Computed properties of SnPbGeSiO8 (Pmmm)

This crystal was built from Sn2GeSiO8 (Pmmm; itself made from SnO2 by substitution) by replacing 50% of the Sn by Pb in an ordered pattern.

How was it computed?
GPAW relaxed the cell in PBEsol, with GPAW's PBE PAW data sets, plane waves to 800 eV, Gaussian smearing of 0.02 eV. That geometry also served for the hybrid HSE06 (VASP). A copy was also relaxed with the machine-learned potential MACE-MPA-0.

Computing times, on virtual CPUs of a shared server
Method | k-points | One run
PBEsol (GPAW) | 8×4×4 | 2.5 min on 6 CPUs
LAK (VASP) | 8×4×4 | not given
HSE06 (VASP) | 5×2×2 | not given
MACE-MPA-0 | n/a | under 1 s on 1 CPU
One run is the wall time to compute the 12-atom cell from scratch, at fixed geometry with those k-points, plus any analysis of its bands, orbitals and charges, which differs between methods.

A machine-learned potential finds that this structure, once disturbed, distorts and gains at least 38 meV per atom. Spin-orbit coupling is left out of the properties listed below, though the crystal holds Pb.

What does the calculation predict?
Method | Band gap (eV) | Formation energy (eV/atom) | Volume per atom (Å³) | Bulk modulus (GPa)
PBEsol | 0.08 | −1.591 | 10.95 | n/a
HSE06 | 1.75 | n/a | n/a | n/a
MACE-MPA-0 | n/a | −1.637 | 11.36 | 180

The PBEsol gap is so narrow that the bands may be crossed or inverted.

What is known of its stability?
At 0 K, MACE-MPA-0 finds it unstable, with imaginary vibration at the zone centre (down to 147i cm⁻¹).

Where are the atoms?
data_SnPbGeSiO8
_symmetry_space_group_name_H-M 'Pmmm'
_symmetry_Int_Tables_number 47
_cell_length_a 3.05
_cell_length_b 6.499
_cell_length_c 6.629
_cell_angle_alpha 90
_cell_angle_beta 90
_cell_angle_gamma 90
loop_
_atom_site_label
_atom_site_fract_x
_atom_site_fract_y
_atom_site_fract_z
O1 0.5 0.5 0.3095
O2 0 0.2722 0
O3 0.5 0 0.1829
O4 0 0.1823 0.5
Si1 0 0 0
Ge1 0.5 0 0.5
Pb1 0.5 0.5 0
Sn1 0 0.5 0.5